Relaxed structures: Sc8InS4

One point defect at a time was put into Sc8InS4: S vacancy; Sc vacancy (site 1 of 2); Sc interstitial. The perfect cell has 26 atoms. Its lattice was held, and the atoms relaxed.

A neutral S vacancy in Sc8InS4 (I4/m), 26-atom cell, relaxed in r2SCAN:
25
Lattice="0 0 -7.2507 -6.0892 6.0892 1.8127 6.0892 6.0892 1.8127" pbc="T T T"
S -2.327 4.135 -5.472
Sc 1.616 2.057 -5.438
Sc 1.909 5.623 -5.438
Sc 0.613 7.98 -3.718
In -0.026 0.051 -3.639
S 1.892 3.83 -3.635
Sc -0.59 4.152 -3.623
Sc -4.065 4.511 -3.625
Sc 3.991 7.64 -3.649
S -1.863 8.36 -3.614
Sc 1.613 2.057 -1.813
S -2.335 4.13 -1.778
Sc 1.868 5.565 -1.816
Sc -1.863 6.602 -1.813
S 2.26 8.004 -1.811
Sc -1.589 10.142 -1.812
In -0.018 0.05 0.012
S 1.925 3.837 0.008
Sc -0.559 4.173 -0.003
Sc -4.11 4.54 0.001
Sc 4.008 7.638 0.019
S -1.867 8.359 -0.009
Sc 0.614 7.984 0.095
Sc -1.846 6.614 1.815
Sc -1.533 10.12 1.813

A neutral S vacancy in Sc8InS4 (I4/m), 26-atom cell, relaxed in PBEsol:
25
Lattice="0 0 -7.1655 -6.0235 6.0235 1.7914 6.0235 6.0235 1.7914" pbc="T T T"
Sc 1.619 2.048 -5.375
S -2.296 4.094 -5.408
Sc 1.896 5.563 -5.373
Sc 0.607 7.905 -3.68
In -0.02 0.047 -3.597
S 1.868 3.798 -3.593
Sc -0.586 4.097 -3.583
Sc -4.01 4.437 -3.582
Sc 3.942 7.569 -3.609
S -1.841 8.262 -3.573
Sc 1.614 2.047 -1.791
S -2.302 4.091 -1.758
Sc 1.865 5.505 -1.794
Sc -1.859 6.533 -1.791
S 2.231 7.913 -1.789
Sc -1.591 10.021 -1.792
In -0.013 0.047 0.013
S 1.9 3.805 0.009
Sc -0.553 4.119 -0.001
Sc -4.06 4.467 0
Sc 3.958 7.569 0.022
S -1.845 8.263 -0.007
Sc 0.607 7.912 0.099
Sc -1.841 6.541 1.793
Sc -1.545 10.006 1.793

A neutral Sc vacancy (site 1 of 2) in Sc8InS4 (I4/m), 26-atom cell, relaxed in r2SCAN:
25
Lattice="0 0 -7.2507 -6.0892 6.0892 1.8127 6.0892 6.0892 1.8127" pbc="T T T"
Sc 1.547 2.055 -5.421
S -2.294 4.505 -5.436
Sc 2.135 5.527 -5.443
In 5.982 6.043 -5.432
Sc -0.521 4.265 -3.68
S -1.935 8.159 -3.732
S 1.941 3.8 -3.617
Sc -4.101 4.491 -3.639
Sc 4.069 7.865 -3.637
Sc 0.535 7.983 -3.58
Sc 1.577 2.042 -1.825
S -2.282 4.251 -1.81
Sc 1.913 5.555 -1.804
In 5.984 6.05 -1.821
Sc -1.809 6.657 -1.823
S 2.327 8.021 -1.827
Sc -1.568 9.974 -1.796
S 1.907 3.789 -0.004
Sc -4.105 4.477 0.018
Sc 4.048 7.754 0.003
Sc 0.547 7.993 -0.049
Sc -0.53 4.26 0.058
S -1.924 8.134 0.11
S 2.248 8.007 1.824
Sc -1.625 10.02 1.794

A neutral Sc vacancy (site 1 of 2) in Sc8InS4 (I4/m), 26-atom cell, relaxed in PBEsol:
25
Lattice="0 0 -7.1655 -6.0235 6.0235 1.7914 6.0235 6.0235 1.7914" pbc="T T T"
Sc 1.547 2.042 -5.363
S -2.265 4.5 -5.371
Sc 2.19 5.468 -5.372
In 5.87 5.962 -5.355
S -1.915 8.04 -3.709
S 1.91 3.759 -3.578
Sc -0.513 4.269 -3.635
Sc -4.04 4.43 -3.593
Sc 4.019 7.841 -3.584
Sc 0.526 7.864 -3.558
Sc 1.569 2.027 -1.8
S -2.24 4.187 -1.791
Sc 1.994 5.486 -1.789
In 5.902 5.98 -1.81
Sc -1.914 6.577 -1.802
S 2.276 7.936 -1.805
Sc -1.574 9.823 -1.772
S 1.883 3.763 0
Sc -4.041 4.427 0.012
Sc 4 7.695 -0.006
Sc 0.534 7.87 -0.028
Sc -0.521 4.281 0.055
S -1.909 8.009 0.131
S 2.24 7.926 1.802
Sc -1.61 9.881 1.772

A neutral Sc interstitial in Sc8InS4 (I4/m), 26-atom cell, relaxed in r2SCAN (doubtful: the result may have an error that comes from the set-up or the analysis):
27
Lattice="0 0 -7.2507 -6.0892 6.0892 1.8127 6.0892 6.0892 1.8127" pbc="T T T"
S -2.453 4.29 -5.513
Sc 1.654 2.115 -5.424
Sc -0.586 4.077 -3.756
In -0.142 0.262 -3.693
S 1.919 3.979 -3.692
Sc 0.635 6.807 -3.711
Sc 4.055 7.78 -3.745
S -1.664 8.522 -3.694
Sc 0.811 9.303 -3.648
Sc -4.023 4.894 -3.494
Sc 1.64 2.094 -1.963
S 2.277 8.039 -1.953
Sc -1.832 6.746 -1.92
S -2.191 4.243 -1.847
Sc -1.562 10.276 -1.81
Sc 2.232 5.509 -1.687
Sc -4.024 4.864 -0.239
In -0.006 0.122 -0.067
S 1.926 3.685 -0.073
Sc 0.626 7.949 -0.104
S -1.817 8.456 -0.074
Sc -0.497 4.397 0.013
Sc 4.008 7.749 -0.025
Sc 2.221 5.504 1.543
Sc -1.461 10.267 1.663
Sc -1.902 6.761 1.786
S 2.204 8.034 1.809

A neutral Sc interstitial in Sc8InS4 (I4/m), 26-atom cell, relaxed in PBEsol (doubtful: the result may have an error that comes from the set-up or the analysis):
27
Lattice="0 0 -7.1655 -6.0235 6.0235 1.7914 6.0235 6.0235 1.7914" pbc="T T T"
S -2.424 4.238 -5.446
Sc 1.714 2.11 -5.346
In -0.141 0.248 -3.658
Sc -0.571 3.994 -3.732
Sc 0.591 6.694 -3.679
Sc 3.981 7.722 -3.704
S 1.896 3.986 -3.65
S -1.616 8.393 -3.649
Sc 0.812 9.267 -3.603
Sc -3.936 4.754 -3.409
Sc 1.64 2.095 -1.951
Sc -1.84 6.654 -1.883
S 2.22 7.978 -1.941
S -2.089 4.191 -1.819
Sc -1.587 10.133 -1.802
Sc 2.228 5.479 -1.656
Sc -3.947 4.739 -0.271
In -0.007 0.156 -0.063
S 1.918 3.66 -0.068
Sc 0.595 7.87 -0.111
S -1.817 8.348 -0.073
Sc -0.469 4.351 0.041
Sc 3.93 7.705 -0.034
Sc 2.237 5.481 1.513
Sc -1.493 10.128 1.661
Sc -1.936 6.674 1.755
S 2.138 7.982 1.792
